Relaxed structures from a DFT study of Nb on W's site in WS2 (P63/mmc)

They can include metastable forms and reference structures, such as a clean host or a free molecule. Learned potentials proposed many of the starting structures, and made any amorphous part.

A periodic cell (NbS36W17, charge +1), relaxed in r2SCAN+rVV10:
54
Lattice="9.5115 0 0 4.7557 8.2372 0 0 0 12.4942" pbc="T T T"
S 1.625 0.9 1.554
S 4.762 0.916 1.565
S 7.897 0.9 1.552
S 3.173 3.663 1.571
S 6.349 3.665 1.572
S 9.518 3.701 1.554
S 4.762 6.412 1.572
S 7.935 6.412 1.568
S 11.099 6.414 1.565
W 3.175 1.821 3.118
W 6.329 1.821 3.117
Nb 9.504 1.825 3.117
W 4.751 4.573 3.116
W 7.928 4.584 3.117
W 11.089 4.585 3.117
W 6.349 7.319 3.117
W 9.508 7.32 3.118
W 12.668 7.317 3.117
S 1.621 0.904 4.681
S 4.761 0.919 4.671
S 7.896 0.902 4.682
S 3.173 3.667 4.663
S 6.346 3.668 4.662
S 9.516 3.705 4.68
S 4.761 6.414 4.661
S 7.932 6.414 4.667
S 11.099 6.416 4.67
S 3.17 1.826 7.815
S 6.341 1.827 7.815
S 9.511 1.827 7.815
S 4.755 4.573 7.816
S 7.926 4.572 7.815
S 11.096 4.572 7.814
S 6.341 7.319 7.816
S 9.511 7.319 7.816
S 12.682 7.319 7.815
W 1.591 0.921 9.371
W 4.761 0.921 9.371
W 7.932 0.921 9.37
W 3.176 3.666 9.37
W 6.347 3.666 9.371
W 9.517 3.666 9.37
W 4.761 6.412 9.37
W 7.932 6.412 9.37
W 11.102 6.412 9.37
S 3.167 1.831 10.926
S 6.339 1.831 10.926
S 9.509 1.832 10.926
S 4.753 4.577 10.925
S 7.925 4.577 10.925
S 11.093 4.578 10.925
S 6.338 7.324 10.925
S 9.509 7.323 10.925
S 12.679 7.324 10.925

A periodic cell (NbS36W17, charge -1), relaxed in r2SCAN+rVV10:
54
Lattice="9.5115 0 0 4.7557 8.2372 0 0 0 12.4942" pbc="T T T"
S 1.638 0.893 1.559
S 4.777 0.908 1.572
S 7.914 0.892 1.558
S 3.191 3.655 1.581
S 6.364 3.656 1.582
S 9.534 3.69 1.56
S 4.778 6.403 1.582
S 7.949 6.402 1.579
S 11.116 6.403 1.573
W 3.194 1.814 3.135
W 6.347 1.814 3.135
Nb 9.524 1.816 3.136
W 4.772 4.566 3.135
W 7.945 4.573 3.135
W 11.11 4.575 3.134
W 6.365 7.309 3.134
W 9.528 7.312 3.134
W 12.688 7.306 3.134
S 1.64 0.893 4.71
S 4.778 0.907 4.697
S 7.913 0.89 4.711
S 3.191 3.655 4.688
S 6.364 3.656 4.687
S 9.535 3.691 4.71
S 4.778 6.403 4.687
S 7.95 6.403 4.69
S 11.116 6.403 4.695
S 3.169 1.831 7.81
S 6.34 1.83 7.81
S 9.51 1.83 7.809
S 4.754 4.576 7.81
S 7.925 4.576 7.81
S 11.095 4.576 7.81
S 6.339 7.322 7.81
S 9.51 7.322 7.811
S 12.681 7.322 7.81
W 1.589 0.92 9.369
W 4.76 0.92 9.37
W 7.931 0.92 9.37
W 3.175 3.666 9.37
W 6.345 3.666 9.37
W 9.516 3.665 9.37
W 4.76 6.411 9.37
W 7.93 6.411 9.369
W 11.101 6.411 9.37
S 3.169 1.83 10.929
S 6.34 1.829 10.929
S 9.51 1.83 10.93
S 4.755 4.575 10.929
S 7.925 4.575 10.928
S 11.096 4.575 10.929
S 6.34 7.321 10.929
S 9.51 7.321 10.928
S 12.681 7.321 10.929

A periodic cell (NbS36W17, atomic moments summing to 0.9 μB), relaxed in r2SCAN+rVV10:
54
Lattice="9.5115 0 0 4.7557 8.2372 0 0 0 12.4942" pbc="T T T"
S 1.616 0.901 1.555
S 4.755 0.915 1.565
S 7.891 0.9 1.552
S 3.167 3.663 1.572
S 6.342 3.664 1.573
S 9.511 3.699 1.554
S 4.755 6.412 1.574
S 7.926 6.411 1.57
S 11.092 6.412 1.565
W 3.17 1.82 3.122
W 6.322 1.821 3.122
Nb 9.498 1.824 3.123
W 4.747 4.573 3.122
W 7.922 4.582 3.122
W 11.085 4.583 3.122
W 6.342 7.318 3.122
W 9.503 7.319 3.122
W 12.662 7.314 3.122
S 1.617 0.901 4.691
S 4.754 0.916 4.679
S 7.889 0.899 4.693
S 3.167 3.664 4.671
S 6.341 3.665 4.669
S 9.511 3.702 4.691
S 4.754 6.411 4.669
S 7.927 6.412 4.674
S 11.092 6.412 4.678
S 3.17 1.829 7.809
S 6.34 1.829 7.809
S 9.511 1.829 7.809
S 4.755 4.575 7.809
S 7.926 4.575 7.809
S 11.096 4.575 7.809
S 6.341 7.321 7.809
S 9.511 7.321 7.809
S 12.682 7.321 7.809
W 1.591 0.921 9.367
W 4.761 0.921 9.367
W 7.932 0.921 9.367
W 3.176 3.666 9.367
W 6.346 3.666 9.367
W 9.517 3.666 9.366
W 4.761 6.412 9.366
W 7.931 6.412 9.367
W 11.102 6.412 9.366
S 3.169 1.831 10.925
S 6.34 1.831 10.925
S 9.51 1.831 10.925
S 4.754 4.577 10.924
S 7.925 4.576 10.924
S 11.095 4.577 10.924
S 6.339 7.323 10.924
S 9.51 7.322 10.924
S 12.68 7.323 10.924

A periodic cell (NbS76W37, atomic moments summing to 0.9 μB), relaxed in r2SCAN+rVV10:
114
Lattice="-11.0967 -8.2372 0 -12.6819 5.4914 0 -6.341 0 -12.4942" pbc="T T T"
S -15.819 -7.344 -10.942
S -23.774 -4.58 -10.929
S -20.606 -4.579 -10.924
S -14.277 -4.581 -10.924
S -17.442 -4.533 -10.942
S -25.353 -1.838 -10.928
S -22.19 -1.832 -10.928
S -19.029 -1.814 -10.928
S -15.857 -1.816 -10.929
S -12.694 -1.837 -10.929
S -9.529 -1.84 -10.928
S -23.789 0.909 -10.928
S -20.615 0.923 -10.928
S -17.443 0.924 -10.929
S -14.271 0.915 -10.931
S -11.113 0.908 -10.928
S -7.967 0.893 -10.943
S -19.028 3.668 -10.924
S -15.845 3.653 -10.928
Nb -17.439 -6.405 -9.368
W -14.252 -6.416 -9.368
W -25.355 -3.668 -9.369
W -22.188 -3.664 -9.369
W -12.692 -3.666 -9.369
W -19.027 -3.639 -9.368
W -15.854 -3.641 -9.368
W -23.773 -0.92 -9.369
W -20.613 -0.903 -9.369
W -17.441 -0.901 -9.369
W -14.27 -0.91 -9.369
W -11.112 -0.922 -9.369
W -7.947 -0.925 -9.369
W -22.207 1.826 -9.369
W -19.027 1.84 -9.369
W -15.851 1.828 -9.369
W -12.689 1.828 -9.369
W -9.53 1.822 -9.369
W -17.425 4.566 -9.368
S -15.819 -7.344 -7.794
S -20.607 -4.579 -7.813
S -14.277 -4.581 -7.813
S -11.107 -4.582 -7.809
S -17.442 -4.533 -7.794
S -25.353 -1.839 -7.81
S -22.191 -1.833 -7.81
S -19.03 -1.814 -7.81
S -15.857 -1.816 -7.809
S -12.694 -1.837 -7.809
S -9.53 -1.84 -7.809
S -20.615 0.923 -7.81
S -17.444 0.924 -7.809
S -14.272 0.915 -7.807
S -11.114 0.908 -7.809
S -7.969 0.892 -7.794
S -19.028 3.667 -7.813
S -15.845 3.652 -7.809
S -12.677 3.656 -7.809
S -17.436 -6.406 -4.687
S -14.266 -6.406 -4.685
S -11.096 -6.406 -4.684
S -22.192 -3.659 -4.685
S -19.022 -3.66 -4.685
S -15.851 -3.661 -4.685
S -12.681 -3.66 -4.684
S -9.511 -3.66 -4.684
S -20.607 -0.914 -4.685
S -17.436 -0.915 -4.685
S -14.266 -0.915 -4.684
S -11.095 -0.914 -4.684
S -7.925 -0.915 -4.685
S -4.754 -0.914 -4.685
S -19.022 1.832 -4.685
S -15.851 1.832 -4.685
S -12.681 1.832 -4.684
S -9.51 1.832 -4.685
S -14.266 4.578 -4.684
W -12.682 -7.322 -3.123
W -20.609 -4.576 -3.124
W -17.438 -4.576 -3.125
W -14.267 -4.576 -3.124
W -11.097 -4.576 -3.123
W -7.926 -4.576 -3.124
W -22.194 -1.83 -3.123
W -19.023 -1.831 -3.124
W -15.853 -1.831 -3.124
W -12.682 -1.831 -3.123
W -9.511 -1.831 -3.124
W -6.341 -1.83 -3.124
W -17.438 0.915 -3.124
W -14.267 0.915 -3.124
W -11.097 0.915 -3.124
W -7.926 0.916 -3.125
W -4.755 0.915 -3.124
W -15.852 3.661 -3.124
W -12.682 3.662 -3.123
S -14.267 -6.406 -1.562
S -11.096 -6.406 -1.561
S -22.193 -3.66 -1.562
S -19.022 -3.66 -1.563
S -15.852 -3.661 -1.563
S -12.682 -3.661 -1.562
S -9.511 -3.661 -1.562
S -6.34 -3.661 -1.563
S -20.607 -0.915 -1.562
S -17.437 -0.915 -1.563
S -14.267 -0.915 -1.563
S -11.096 -0.915 -1.562
S -7.926 -0.914 -1.563
S -4.755 -0.914 -1.563
S -15.852 1.831 -1.563
S -12.682 1.831 -1.562
S -9.511 1.831 -1.563
S -6.34 1.831 -1.563
S -14.267 4.577 -1.562

A periodic cell (NbS76W37, charge -1), relaxed in r2SCAN+rVV10:
114
Lattice="-11.0967 -8.2372 0 -12.6819 5.4914 0 -6.341 0 -12.4942" pbc="T T T"
S -15.798 -7.35 -10.941
S -23.754 -4.587 -10.924
S -20.585 -4.586 -10.92
S -14.253 -4.587 -10.921
S -17.42 -4.542 -10.941
S -25.334 -1.844 -10.925
S -22.169 -1.839 -10.924
S -19.007 -1.825 -10.924
S -15.833 -1.826 -10.925
S -12.669 -1.842 -10.924
S -9.504 -1.846 -10.925
S -23.765 0.903 -10.924
S -20.592 0.914 -10.924
S -17.42 0.914 -10.924
S -14.248 0.907 -10.926
S -11.088 0.902 -10.925
S -7.944 0.886 -10.941
S -15.824 3.647 -10.925
S -19.005 3.658 -10.92
Nb -17.419 -6.412 -9.363
W -14.232 -6.42 -9.363
W -25.335 -3.673 -9.363
W -22.169 -3.669 -9.362
W -19.007 -3.651 -9.362
W -15.831 -3.652 -9.363
W -12.666 -3.672 -9.362
W -23.752 -0.927 -9.362
W -20.589 -0.913 -9.362
W -17.419 -0.912 -9.362
W -14.248 -0.918 -9.362
W -11.087 -0.928 -9.362
W -7.921 -0.933 -9.363
W -22.183 1.819 -9.362
W -19.004 1.828 -9.363
W -15.828 1.821 -9.363
W -12.666 1.82 -9.362
W -9.507 1.817 -9.362
W -17.406 4.559 -9.363
S -15.798 -7.35 -7.785
S -20.585 -4.585 -7.804
S -14.253 -4.586 -7.805
S -11.082 -4.589 -7.801
S -17.419 -4.542 -7.784
S -25.333 -1.843 -7.801
S -22.169 -1.839 -7.801
S -19.006 -1.824 -7.8
S -15.833 -1.826 -7.8
S -12.669 -1.842 -7.801
S -9.504 -1.846 -7.8
S -20.592 0.914 -7.801
S -17.42 0.915 -7.801
S -14.248 0.908 -7.799
S -11.088 0.903 -7.8
S -7.944 0.887 -7.784
S -15.824 3.647 -7.801
S -19.005 3.658 -7.805
S -12.657 3.65 -7.801
S -17.437 -6.406 -4.685
S -14.266 -6.406 -4.683
S -11.096 -6.406 -4.682
S -22.193 -3.66 -4.684
S -19.023 -3.661 -4.684
S -15.851 -3.661 -4.684
S -12.681 -3.661 -4.683
S -9.511 -3.661 -4.683
S -20.608 -0.915 -4.683
S -17.437 -0.915 -4.684
S -14.266 -0.915 -4.683
S -11.096 -0.915 -4.683
S -7.925 -0.916 -4.683
S -4.755 -0.915 -4.683
S -19.022 1.831 -4.683
S -15.852 1.831 -4.683
S -12.681 1.831 -4.684
S -9.511 1.831 -4.684
S -14.267 4.577 -4.683
W -12.682 -7.321 -3.12
W -20.608 -4.576 -3.122
W -17.438 -4.576 -3.123
W -14.267 -4.576 -3.121
W -11.097 -4.576 -3.12
W -7.926 -4.576 -3.122
W -22.193 -1.83 -3.12
W -19.023 -1.831 -3.122
W -15.852 -1.831 -3.122
W -12.682 -1.831 -3.121
W -9.511 -1.831 -3.121
W -6.341 -1.831 -3.121
W -17.438 0.915 -3.121
W -14.267 0.915 -3.121
W -11.096 0.915 -3.122
W -7.926 0.915 -3.123
W -4.755 0.916 -3.122
W -15.852 3.661 -3.121
W -12.682 3.661 -3.122
S -14.266 -6.405 -1.559
S -11.096 -6.406 -1.557
S -22.193 -3.66 -1.559
S -19.022 -3.66 -1.56
S -15.852 -3.661 -1.559
S -12.681 -3.66 -1.559
S -9.51 -3.66 -1.559
S -6.34 -3.66 -1.559
S -20.607 -0.914 -1.559
S -17.437 -0.915 -1.56
S -14.266 -0.915 -1.56
S -11.096 -0.914 -1.559
S -7.925 -0.914 -1.56
S -4.754 -0.914 -1.559
S -15.851 1.831 -1.559
S -12.681 1.831 -1.559
S -9.51 1.831 -1.56
S -6.34 1.831 -1.56
S -14.266 4.577 -1.559

A periodic cell (NbS36W17, charge +1), relaxed in HSE06:
54
Lattice="9.5115 0 0 4.7557 8.2372 0 0 0 12.4942" pbc="T T T"
S 1.624 0.899 1.564
S 4.761 0.915 1.575
S 7.896 0.899 1.562
S 3.172 3.662 1.581
S 6.347 3.664 1.582
S 9.516 3.7 1.564
S 4.761 6.411 1.582
S 7.934 6.411 1.578
S 11.098 6.412 1.575
W 3.175 1.821 3.118
W 6.329 1.821 3.117
Nb 9.504 1.825 3.117
W 4.751 4.573 3.116
W 7.928 4.584 3.117
W 11.089 4.585 3.117
W 6.349 7.319 3.117
W 9.508 7.32 3.118
W 12.668 7.317 3.117
S 1.62 0.902 4.671
S 4.76 0.918 4.661
S 7.895 0.901 4.672
S 3.172 3.667 4.653
S 6.345 3.667 4.652
S 9.515 3.704 4.67
S 4.76 6.413 4.651
S 7.931 6.413 4.656
S 11.098 6.415 4.66
S 3.171 1.827 7.825
S 6.342 1.828 7.825
S 9.513 1.828 7.825
S 4.756 4.574 7.826
S 7.927 4.573 7.825
S 11.097 4.573 7.824
S 6.342 7.32 7.826
S 9.512 7.32 7.826
S 12.683 7.32 7.825
W 1.591 0.921 9.371
W 4.761 0.921 9.371
W 7.932 0.921 9.37
W 3.176 3.666 9.37
W 6.347 3.666 9.371
W 9.517 3.666 9.37
W 4.761 6.412 9.37
W 7.932 6.412 9.37
W 11.102 6.412 9.37
S 3.168 1.833 10.916
S 6.34 1.832 10.915
S 9.51 1.833 10.916
S 4.754 4.579 10.915
S 7.926 4.578 10.915
S 11.094 4.579 10.915
S 6.339 7.325 10.915
S 9.511 7.324 10.915
S 12.68 7.325 10.915

A periodic cell (NbS36W17, net moment 1 μB), relaxed in HSE06:
54
Lattice="9.5115 0 0 4.7557 8.2372 0 0 0 12.4942" pbc="T T T"
S 1.615 0.9 1.565
S 4.753 0.914 1.575
S 7.89 0.898 1.562
S 3.166 3.662 1.583
S 6.34 3.663 1.583
S 9.51 3.698 1.564
S 4.754 6.411 1.584
S 7.925 6.41 1.58
S 11.091 6.411 1.575
W 3.17 1.821 3.122
W 6.323 1.821 3.122
Nb 9.498 1.824 3.124
W 4.747 4.573 3.122
W 7.922 4.582 3.122
W 11.085 4.583 3.122
W 6.342 7.318 3.122
W 9.504 7.319 3.122
W 12.662 7.314 3.122
S 1.615 0.9 4.681
S 4.753 0.915 4.669
S 7.888 0.898 4.683
S 3.166 3.663 4.661
S 6.339 3.664 4.659
S 9.509 3.701 4.681
S 4.753 6.41 4.659
S 7.926 6.411 4.664
S 11.091 6.411 4.668
S 3.171 1.83 7.819
S 6.342 1.83 7.819
S 9.513 1.83 7.819
S 4.756 4.576 7.819
S 7.927 4.576 7.819
S 11.097 4.575 7.819
S 6.342 7.322 7.819
S 9.512 7.322 7.82
S 12.683 7.322 7.819
W 1.59 0.921 9.367
W 4.761 0.921 9.367
W 7.932 0.921 9.367
W 3.176 3.666 9.367
W 6.346 3.666 9.367
W 9.517 3.666 9.366
W 4.761 6.412 9.366
W 7.931 6.412 9.367
W 11.102 6.412 9.366
S 3.17 1.832 10.915
S 6.341 1.832 10.914
S 9.511 1.832 10.915
S 4.756 4.578 10.914
S 7.926 4.577 10.914
S 11.096 4.578 10.914
S 6.34 7.324 10.914
S 9.512 7.323 10.914
S 12.682 7.324 10.914

A periodic cell (NbS36W17, charge -1), relaxed in HSE06:
54
Lattice="9.5115 0 0 4.7557 8.2372 0 0 0 12.4942" pbc="T T T"
S 1.637 0.892 1.569
S 4.776 0.907 1.582
S 7.912 0.891 1.568
S 3.189 3.654 1.591
S 6.363 3.655 1.592
S 9.533 3.689 1.57
S 4.777 6.402 1.592
S 7.948 6.401 1.589
S 11.115 6.402 1.583
W 3.194 1.814 3.135
W 6.347 1.814 3.135
Nb 9.525 1.816 3.136
W 4.772 4.566 3.135
W 7.945 4.573 3.135
W 11.11 4.575 3.134
W 6.365 7.309 3.134
W 9.528 7.312 3.134
W 12.688 7.306 3.134
S 1.638 0.892 4.7
S 4.776 0.906 4.686
S 7.912 0.889 4.701
S 3.189 3.654 4.678
S 6.363 3.655 4.677
S 9.534 3.69 4.7
S 4.777 6.402 4.677
S 7.949 6.402 4.68
S 11.115 6.402 4.685
S 3.17 1.831 7.82
S 6.341 1.831 7.82
S 9.511 1.831 7.82
S 4.755 4.577 7.82
S 7.926 4.577 7.82
S 11.096 4.577 7.82
S 6.34 7.323 7.82
S 9.511 7.323 7.821
S 12.682 7.323 7.82
W 1.589 0.92 9.369
W 4.76 0.92 9.37
W 7.931 0.92 9.37
W 3.175 3.666 9.37
W 6.345 3.666 9.37
W 9.516 3.665 9.37
W 4.76 6.411 9.37
W 7.93 6.411 9.369
W 11.101 6.411 9.37
S 3.17 1.831 10.919
S 6.341 1.83 10.919
S 9.511 1.831 10.919
S 4.756 4.576 10.919
S 7.926 4.576 10.918
S 11.097 4.576 10.919
S 6.341 7.322 10.919
S 9.511 7.322 10.918
S 12.682 7.322 10.919

A periodic cell (NbS36W17, charge +1), relaxed in DD-RSH-CAM:
54
Lattice="9.5115 0 0 4.7557 8.2372 0 0 0 12.4942" pbc="T T T"
S 1.622 0.901 1.564
S 4.761 0.916 1.574
S 7.898 0.9 1.562
S 3.172 3.663 1.579
S 6.347 3.665 1.58
S 9.516 3.699 1.563
S 4.761 6.411 1.581
S 7.934 6.412 1.577
S 11.099 6.413 1.574
W 3.174 1.821 3.119
W 6.33 1.823 3.118
Nb 9.504 1.825 3.118
W 4.75 4.573 3.117
W 7.927 4.585 3.117
W 11.09 4.584 3.117
W 6.348 7.318 3.118
W 9.509 7.321 3.118
W 12.669 7.317 3.118
S 1.619 0.903 4.673
S 4.76 0.919 4.663
S 7.897 0.902 4.674
S 3.171 3.666 4.657
S 6.346 3.668 4.655
S 9.515 3.703 4.671
S 4.76 6.413 4.654
S 7.932 6.414 4.659
S 11.098 6.415 4.661
S 3.171 1.827 7.822
S 6.341 1.827 7.822
S 9.512 1.828 7.821
S 4.756 4.573 7.822
S 7.927 4.573 7.822
S 11.097 4.573 7.821
S 6.342 7.32 7.822
S 9.512 7.32 7.822
S 12.682 7.32 7.821
W 1.591 0.921 9.37
W 4.761 0.92 9.37
W 7.932 0.92 9.37
W 3.175 3.666 9.37
W 6.347 3.666 9.37
W 9.517 3.666 9.369
W 4.761 6.412 9.369
W 7.932 6.412 9.37
W 11.102 6.412 9.369
S 3.168 1.832 10.918
S 6.34 1.832 10.918
S 9.51 1.832 10.918
S 4.754 4.578 10.917
S 7.925 4.578 10.917
S 11.094 4.578 10.917
S 6.339 7.324 10.918
S 9.51 7.323 10.917
S 12.68 7.324 10.917

A periodic cell (NbS36W17, net moment 1 μB), relaxed in DD-RSH-CAM:
54
Lattice="9.5115 0 0 4.7557 8.2372 0 0 0 12.4942" pbc="T T T"
S 1.614 0.901 1.563
S 4.754 0.916 1.573
S 7.891 0.9 1.561
S 3.166 3.663 1.58
S 6.34 3.664 1.581
S 9.509 3.698 1.563
S 4.754 6.41 1.581
S 7.926 6.411 1.578
S 11.092 6.412 1.574
W 3.17 1.821 3.122
W 6.324 1.823 3.122
Nb 9.5 1.824 3.122
W 4.745 4.572 3.121
W 7.92 4.582 3.122
W 11.085 4.583 3.121
W 6.341 7.317 3.122
W 9.503 7.32 3.122
W 12.665 7.315 3.122
S 1.614 0.9 4.681
S 4.754 0.915 4.67
S 7.891 0.899 4.682
S 3.166 3.663 4.663
S 6.34 3.665 4.662
S 9.509 3.699 4.681
S 4.754 6.41 4.662
S 7.926 6.411 4.665
S 11.092 6.412 4.669
S 3.171 1.83 7.817
S 6.341 1.83 7.817
S 9.512 1.83 7.816
S 4.756 4.576 7.817
S 7.927 4.576 7.817
S 11.097 4.575 7.817
S 6.341 7.322 7.817
S 9.512 7.322 7.817
S 12.682 7.322 7.817
W 1.59 0.921 9.367
W 4.761 0.92 9.367
W 7.931 0.92 9.367
W 3.175 3.666 9.367
W 6.346 3.666 9.367
W 9.517 3.666 9.367
W 4.761 6.412 9.367
W 7.931 6.412 9.367
W 11.102 6.412 9.367
S 3.17 1.831 10.918
S 6.341 1.831 10.917
S 9.511 1.831 10.918
S 4.755 4.577 10.917
S 7.926 4.577 10.917
S 11.096 4.577 10.917
S 6.34 7.323 10.917
S 9.511 7.323 10.917
S 12.681 7.323 10.917

A periodic cell (NbS36W17, charge -1), relaxed in DD-RSH-CAM:
54
Lattice="9.5115 0 0 4.7557 8.2372 0 0 0 12.4942" pbc="T T T"
S 1.636 0.894 1.566
S 4.777 0.907 1.578
S 7.915 0.892 1.565
S 3.19 3.655 1.586
S 6.363 3.655 1.587
S 9.533 3.689 1.566
S 4.777 6.402 1.587
S 7.948 6.402 1.585
S 11.116 6.402 1.579
W 3.195 1.815 3.132
W 6.347 1.816 3.132
Nb 9.525 1.818 3.132
W 4.772 4.566 3.132
W 7.943 4.572 3.133
W 11.112 4.574 3.132
W 6.363 7.309 3.133
W 9.528 7.312 3.132
W 12.69 7.306 3.132
S 1.637 0.893 4.699
S 4.777 0.907 4.687
S 7.915 0.891 4.7
S 3.19 3.655 4.678
S 6.363 3.655 4.678
S 9.534 3.689 4.699
S 4.777 6.402 4.678
S 7.948 6.401 4.68
S 11.116 6.402 4.685
S 3.17 1.831 7.821
S 6.34 1.831 7.82
S 9.511 1.831 7.82
S 4.755 4.577 7.82
S 7.925 4.577 7.82
S 11.096 4.577 7.82
S 6.34 7.322 7.821
S 9.511 7.322 7.821
S 12.681 7.322 7.82
W 1.589 0.92 9.371
W 4.76 0.92 9.372
W 7.931 0.92 9.372
W 3.175 3.666 9.372
W 6.345 3.665 9.372
W 9.516 3.665 9.372
W 4.76 6.411 9.372
W 7.93 6.411 9.372
W 11.101 6.411 9.372
S 3.17 1.83 10.923
S 6.341 1.83 10.923
S 9.511 1.83 10.924
S 4.755 4.576 10.923
S 7.926 4.576 10.923
S 11.096 4.576 10.923
S 6.34 7.322 10.923
S 9.511 7.321 10.923
S 12.682 7.322 10.923
